Relaxed structures: Al6P2AsSb3

In Al6P2AsSb3, one Sb atom in 12 (site 1 of 3) was replaced by Se or Sn. All runs used one cell of 48 atoms, in which the atoms and the lattice relaxed.

Al6P2AsSb3 (P3m1), relaxed in SOGGA (VASP):
{"group": "P3m1", "cell": {"a": 4.114, "c": 20.371}, "sites": [["Al", "1a", 0, 0, 0.1506], ["Al", "1a", 0, 0, 0.4903], ["Al", "1a", 0, 0, 0.8522], ["Al", "1b", "1/3", "2/3", 0.0013], ["Al", "1b", "1/3", "2/3", 0.3322], ["Al", "1b", "1/3", "2/3", 0.6711], ["As", "1a", 0, 0, 0.3693], ["P", "1a", 0, 0, 0.0341], ["P", "1b", "1/3", "2/3", 0.8844], ["Sb", "1a", 0, 0, 0.7217], ["Sb", "1b", "1/3", "2/3", 0.2018], ["Sb", "1b", "1/3", "2/3", 0.5411]]}

Se substituting for Sb (site 1 of 3) in Al6P2AsSb3 (P3m1), 1 in 12, relaxed in r2SCAN (our DFT code):
{"group": "P3m1", "cell": {"a": 8.249, "c": 20.338}, "sites": [["Al", "1a", 0, 0, 0.1459], ["Al", "1a", 0, 0, 0.5104], ["Al", "1a", 0, 0, 0.8496], ["Al", "1b", "1/3", "2/3", 0.3304], ["Al", "1b", "1/3", "2/3", 0.6679], ["Al", "1b", "1/3", "2/3", 0.9987], ["Al", "3d", 0.0024, 0.5012, 0.146], ["Al", "3d", 0.3292, 0.1646, 0.327], ["Al", "3d", 0.3318, 0.1659, 0], ["Al", "3d", 0.3341, 0.1671, 0.6683], ["Al", "3d", 0.5001, 0.0002, 0.8502], ["Al", "3d", 0.5007, 0.0014, 0.5085], ["As", "1a", 0, 0, 0.631], ["As", "3d", 0.5002, 0.0005, 0.6296], ["P", "1a", 0, 0, 0.9665], ["P", "1b", "1/3", "2/3", 0.1155], ["P", "3d", 0.3319, 0.166, 0.118], ["P", "3d", 0.5003, 0.0007, 0.9671], ["Sb", "1b", "1/3", "2/3", 0.4598], ["Sb", "1b", "1/3", "2/3", 0.7989], ["Sb", "3d", 0.0031, 0.5016, 0.2777], ["Sb", "3d", 0.3307, 0.1653, 0.4573], ["Sb", "3d", 0.3337, 0.1668, 0.7989], ["Se", "1a", 0, 0, 0.2798]]}

Se substituting for Sb (site 1 of 3) in Al6P2AsSb3 (P3m1), 1 in 12, relaxed in PBEsol (our DFT code):
{"group": "P3m1", "cell": {"a": 8.232, "c": 20.25}, "sites": [["Al", "1a", 0, 0, 0.1459], ["Al", "1a", 0, 0, 0.5107], ["Al", "1a", 0, 0, 0.85], ["Al", "1b", "1/3", "2/3", 0.3304], ["Al", "1b", "1/3", "2/3", 0.668], ["Al", "1b", "1/3", "2/3", 0.9984], ["Al", "3d", 0.0025, 0.5012, 0.1449], ["Al", "3d", 0.3291, 0.1646, 0.3263], ["Al", "3d", 0.3315, 0.1658, 0], ["Al", "3d", 0.3344, 0.1672, 0.6685], ["Al", "3d", 0.5001, 0.0002, 0.8509], ["Al", "3d", 0.501, 0.002, 0.5083], ["As", "1a", 0, 0, 0.6317], ["As", "3d", 0.5003, 0.0005, 0.6299], ["P", "1a", 0, 0, 0.9672], ["P", "1b", "1/3", "2/3", 0.1154], ["P", "3d", 0.3318, 0.1659, 0.1182], ["P", "3d", 0.5004, 0.0008, 0.9682], ["Sb", "1b", "1/3", "2/3", 0.4599], ["Sb", "1b", "1/3", "2/3", 0.7994], ["Sb", "3d", 0.0038, 0.5019, 0.2768], ["Sb", "3d", 0.3301, 0.1651, 0.4569], ["Sb", "3d", 0.3339, 0.1669, 0.7993], ["Se", "1a", 0, 0, 0.2789]]}

Se substituting for Sb (site 1 of 3) in Al6P2AsSb3 (P3m1), 1 in 12, relaxed in SOGGA (VASP):
{"group": "P3m1", "cell": {"a": 8.219, "c": 20.207}, "sites": [["Al", "1a", 0, 0, 0.1454], ["Al", "1a", 0, 0, 0.5112], ["Al", "1a", 0, 0, 0.8507], ["Al", "1b", "1/3", "2/3", 0.3304], ["Al", "1b", "1/3", "2/3", 0.668], ["Al", "1b", "1/3", "2/3", 0.9982], ["Al", "3d", 0.0025, 0.5013, 0.1439], ["Al", "3d", 0.3284, 0.1642, 0.3257], ["Al", "3d", 0.3313, 0.1657, 0], ["Al", "3d", 0.3346, 0.1673, 0.6686], ["Al", "3d", 0.5001, 0.0001, 0.8517], ["Al", "3d", 0.5013, 0.0026, 0.5084], ["As", "1a", 0, 0, 0.6323], ["As", "3d", 0.5003, 0.0006, 0.6301], ["P", "1a", 0, 0, 0.9679], ["P", "1b", "1/3", "2/3", 0.1152], ["P", "3d", 0.3317, 0.1658, 0.1183], ["P", "3d", 0.5005, 0.001, 0.9689], ["Sb", "1b", "1/3", "2/3", 0.46], ["Sb", "1b", "1/3", "2/3", 0.7996], ["Sb", "3d", 0.0041, 0.502, 0.276], ["Sb", "3d", 0.3297, 0.1649, 0.4565], ["Sb", "3d", 0.334, 0.167, 0.7996], ["Se", "1a", 0, 0, 0.278]]}

Sn substituting for Sb (site 1 of 3) in Al6P2AsSb3 (P3m1), 1 in 12, spin-polarized, relaxed in r2SCAN (our DFT code):
{"group": "P3m1", "cell": {"a": 8.237, "c": 20.571}, "sites": [["Al", "1a", 0, 0, 0.1483], ["Al", "1a", 0, 0, 0.5103], ["Al", "1a", 0, 0, 0.8486], ["Al", "1b", "1/3", "2/3", 0.329], ["Al", "1b", "1/3", "2/3", 0.6685], ["Al", "1b", "1/3", "2/3", 0.9988], ["Al", "3d", 0.0001, 0.5001, 0.8483], ["Al", "3d", 0.0013, 0.5007, 0.5108], ["Al", "3d", 0.3293, 0.1646, 0.3316], ["Al", "3d", 0.3331, 0.1666, 0.6682], ["Al", "3d", 0.3342, 0.1671, 0.9983], ["Al", "3d", 0.5007, 0.0014, 0.1481], ["As", "1a", 0, 0, 0.6304], ["As", "3d", 0.0004, 0.5002, 0.6307], ["P", "1a", 0, 0, 0.9644], ["P", "1b", "1/3", "2/3", 0.1153], ["P", "3d", 0.0004, 0.5002, 0.9641], ["P", "3d", 0.3343, 0.1671, 0.1141], ["Sb", "1b", "1/3", "2/3", 0.4587], ["Sb", "1b", "1/3", "2/3", 0.7977], ["Sb", "3d", 0.3332, 0.1666, 0.7977], ["Sb", "3d", 0.3348, 0.1674, 0.4602], ["Sb", "3d", 0.5011, 0.0023, 0.2791], ["Sn", "1a", 0, 0, 0.2762]]}

Sn substituting for Sb (site 1 of 3) in Al6P2AsSb3 (P3m1), 1 in 12, spin-polarized, relaxed in PBEsol (our DFT code):
{"group": "P3m1", "cell": {"a": 8.215, "c": 20.508}, "sites": [["Al", "1a", 0, 0, 0.1474], ["Al", "1a", 0, 0, 0.5102], ["Al", "1a", 0, 0, 0.8491], ["Al", "1b", "1/3", "2/3", 0.3282], ["Al", "1b", "1/3", "2/3", 0.6687], ["Al", "1b", "1/3", "2/3", 0.9988], ["Al", "3d", 0.0001, 0.5001, 0.8488], ["Al", "3d", 0.0018, 0.5009, 0.5108], ["Al", "3d", 0.3278, 0.1639, 0.3313], ["Al", "3d", 0.3331, 0.1665, 0.6684], ["Al", "3d", 0.3343, 0.1672, 0.9982], ["Al", "3d", 0.5007, 0.0014, 0.1478], ["As", "1a", 0, 0, 0.6306], ["As", "3d", 0.0005, 0.5002, 0.631], ["P", "1a", 0, 0, 0.965], ["P", "1b", "1/3", "2/3", 0.1155], ["P", "3d", 0.0006, 0.5003, 0.9646], ["P", "3d", 0.3343, 0.1671, 0.1142], ["Sb", "1b", "1/3", "2/3", 0.4581], ["Sb", "1b", "1/3", "2/3", 0.7979], ["Sb", "3d", 0.3332, 0.1666, 0.7978], ["Sb", "3d", 0.3351, 0.1675, 0.4601], ["Sb", "3d", 0.5017, 0.0033, 0.2787], ["Sn", "1a", 0, 0, 0.2753]]}

Sn substituting for Sb (site 1 of 3) in Al6P2AsSb3 (P3m1), 1 in 12, spin-polarized, relaxed in SOGGA (VASP):
{"group": "P3m1", "cell": {"a": 8.198, "c": 20.487}, "sites": [["Al", "1a", 0, 0, 0.1465], ["Al", "1a", 0, 0, 0.5107], ["Al", "1a", 0, 0, 0.8497], ["Al", "1b", "1/3", "2/3", 0.3278], ["Al", "1b", "1/3", "2/3", 0.6689], ["Al", "1b", "1/3", "2/3", 0.9988], ["Al", "3d", 0.0001, 0.5001, 0.8494], ["Al", "3d", 0.0022, 0.5011, 0.5112], ["Al", "3d", 0.3268, 0.1634, 0.3313], ["Al", "3d", 0.3331, 0.1665, 0.6684], ["Al", "3d", 0.3343, 0.1672, 0.998], ["Al", "3d", 0.5007, 0.0014, 0.1471], ["As", "1a", 0, 0, 0.6309], ["As", "3d", 0.0005, 0.5003, 0.6313], ["P", "1a", 0, 0, 0.9655], ["P", "1b", "1/3", "2/3", 0.1154], ["P", "3d", 0.0006, 0.5003, 0.9651], ["P", "3d", 0.3343, 0.1671, 0.114], ["Sb", "1b", "1/3", "2/3", 0.4576], ["Sb", "1b", "1/3", "2/3", 0.7981], ["Sb", "3d", 0.3332, 0.1666, 0.798], ["Sb", "3d", 0.3351, 0.1676, 0.46], ["Sb", "3d", 0.502, 0.0039, 0.2781], ["Sn", "1a", 0, 0, 0.2743]]}
